Relaxed structures: WN

The crystal structure of WN at 8 GPa was changed from WC type to NiAs type, wurtzite or zinc blende. The composition was held, and the atoms and the lattice relaxed at 8 GPa within each structure's symmetry.

WN (P63/mmc), at 8 GPa, relaxed in PBE (GPAW):
{"group": "P6_3/mmc", "cell": {"a": 2.828, "c": 5.763}, "sites": [["N", "2c", "1/3", "2/3", 0.25], ["W", "2a", 0, 0, 0]]}

WN (P63mc), at 8 GPa, relaxed in PBE (GPAW):
{"group": "P6_3mc", "cell": {"a": 2.883, "c": 6.418}, "sites": [["N", "2b", "1/3", "2/3", 0.0327], ["W", "2b", "1/3", "2/3", 0.3423]]}

WN (F-43m), at 8 GPa, relaxed in PBE (GPAW):
{"group": "F-43m", "cell": {"a": 4.617}, "sites": [["N", "4d", 0.25, 0.25, 0.75], ["W", "4a", 0, 0, 0]]}
